Relaxed structures: YSc4InN6

One point defect at a time was put into YSc4InN6: N vacancy (site 3 of 6); Sc vacancy (site 1 of 4); In-on-Sc antisite (site 1 of 4). The perfect cell has 36 atoms. Its lattice was held, and the atoms relaxed.

A neutral N vacancy (site 3 of 6) in YSc4InN6 (P3m1), 36-atom cell, relaxed in r2SCAN:
{"group": "P31m", "cell": {"a": 5.642, "c": 15.825}, "sites": [["In", "3c", 0, 0.6671, 0.1597], ["N", "1a", 0, 0, 0.0737], ["N", "2b", "1/3", "2/3", 0.0739], ["N", "2b", "1/3", "2/3", 0.5887], ["N", "3c", 0, 0.3324, 0.7502], ["N", "3c", 0, 0.3325, 0.2452], ["N", "3c", 0, 0.6661, 0.9138], ["N", "3c", 0, 0.6663, 0.4271], ["Sc", "1a", 0, 0, 0.8318], ["Sc", "2b", "1/3", "2/3", 0.8351], ["Sc", "3c", 0, 0.3328, 0.9955], ["Sc", "3c", 0, 0.3509, 0.5051], ["Sc", "3c", 0, 0.6499, 0.6736], ["Y", "1a", 0, 0, 0.3359], ["Y", "2b", "1/3", "2/3", 0.3322]]}

A neutral N vacancy (site 3 of 6) in YSc4InN6 (P3m1), 36-atom cell, relaxed in PBEsol:
{"group": "P31m", "cell": {"a": 5.61, "c": 15.708}, "sites": [["In", "3c", 0, 0.6671, 0.1597], ["N", "1a", 0, 0, 0.0728], ["N", "2b", "1/3", "2/3", 0.0731], ["N", "2b", "1/3", "2/3", 0.5889], ["N", "3c", 0, 0.3324, 0.2457], ["N", "3c", 0, 0.3325, 0.75], ["N", "3c", 0, 0.6662, 0.9134], ["N", "3c", 0, 0.6662, 0.4276], ["Sc", "1a", 0, 0, 0.8318], ["Sc", "2b", "1/3", "2/3", 0.8349], ["Sc", "3c", 0, 0.3328, 0.9952], ["Sc", "3c", 0, 0.3512, 0.5053], ["Sc", "3c", 0, 0.6497, 0.6737], ["Y", "1a", 0, 0, 0.3361], ["Y", "2b", "1/3", "2/3", 0.3325]]}

A neutral Sc vacancy (site 1 of 4) in YSc4InN6 (P3m1), 36-atom cell, spin-polarized, relaxed in r2SCAN:
{"group": "P31m", "cell": {"a": 5.642, "c": 15.825}, "sites": [["In", "3c", 0, 0.325, 0.1588], ["N", "1a", 0, 0, 0.2434], ["N", "1a", 0, 0, 0.7506], ["N", "2b", "1/3", "2/3", 0.2475], ["N", "2b", "1/3", "2/3", 0.7477], ["N", "3c", 0, 0.3334, 0.4262], ["N", "3c", 0, 0.3613, 0.908], ["N", "3c", 0, 0.644, 0.079], ["N", "3c", 0, 0.667, 0.5878], ["Sc", "1a", 0, 0, 0.5091], ["Sc", "2b", "1/3", "2/3", 0.5088], ["Sc", "2b", "1/3", "2/3", 0.9916], ["Sc", "3c", 0, 0.336, 0.6722], ["Sc", "3c", 0, 0.6762, 0.8365], ["Y", "3c", 0, 0.6657, 0.3349]]}

A neutral Sc vacancy (site 1 of 4) in YSc4InN6 (P3m1), 36-atom cell, spin-polarized, relaxed in PBEsol:
{"group": "P31m", "cell": {"a": 5.61, "c": 15.708}, "sites": [["In", "3c", 0, 0.325, 0.1577], ["N", "1a", 0, 0, 0.244], ["N", "1a", 0, 0, 0.7507], ["N", "2b", "1/3", "2/3", 0.2484], ["N", "2b", "1/3", "2/3", 0.748], ["N", "3c", 0, 0.3335, 0.4269], ["N", "3c", 0, 0.3605, 0.9077], ["N", "3c", 0, 0.6439, 0.0778], ["N", "3c", 0, 0.667, 0.5883], ["Sc", "1a", 0, 0, 0.5091], ["Sc", "2b", "1/3", "2/3", 0.5088], ["Sc", "2b", "1/3", "2/3", 0.9926], ["Sc", "3c", 0, 0.3359, 0.6722], ["Sc", "3c", 0, 0.6761, 0.8365], ["Y", "3c", 0, 0.6658, 0.3345]]}

A neutral In-on-Sc antisite (site 1 of 4) in YSc4InN6 (P3m1), 36-atom cell, relaxed in r2SCAN:
{"group": "P31m", "cell": {"a": 5.642, "c": 15.825}, "sites": [["In", "1a", 0, 0, 0.9924], ["In", "3c", 0, 0.3321, 0.1618], ["N", "1a", 0, 0, 0.2461], ["N", "1a", 0, 0, 0.7513], ["N", "2b", "1/3", "2/3", 0.2464], ["N", "2b", "1/3", "2/3", 0.7498], ["N", "3c", 0, 0.3334, 0.4263], ["N", "3c", 0, 0.3445, 0.9113], ["N", "3c", 0, 0.6631, 0.0757], ["N", "3c", 0, 0.6669, 0.5884], ["Sc", "1a", 0, 0, 0.5081], ["Sc", "2b", "1/3", "2/3", 0.508], ["Sc", "2b", "1/3", "2/3", 0.9962], ["Sc", "3c", 0, 0.3337, 0.6699], ["Sc", "3c", 0, 0.6656, 0.8319], ["Y", "3c", 0, 0.6665, 0.3352]]}

A neutral In-on-Sc antisite (site 1 of 4) in YSc4InN6 (P3m1), 36-atom cell, relaxed in PBEsol:
{"group": "P31m", "cell": {"a": 5.61, "c": 15.708}, "sites": [["In", "1a", 0, 0, 0.9915], ["In", "3c", 0, 0.3319, 0.162], ["N", "1a", 0, 0, 0.2469], ["N", "1a", 0, 0, 0.7512], ["N", "2b", "1/3", "2/3", 0.2471], ["N", "2b", "1/3", "2/3", 0.7495], ["N", "3c", 0, 0.3334, 0.4267], ["N", "3c", 0, 0.3461, 0.9107], ["N", "3c", 0, 0.6627, 0.0752], ["N", "3c", 0, 0.6669, 0.5884], ["Sc", "1a", 0, 0, 0.5084], ["Sc", "2b", "1/3", "2/3", 0.5083], ["Sc", "2b", "1/3", "2/3", 0.996], ["Sc", "3c", 0, 0.3338, 0.6698], ["Sc", "3c", 0, 0.6657, 0.8316], ["Y", "3c", 0, 0.6665, 0.3356]]}
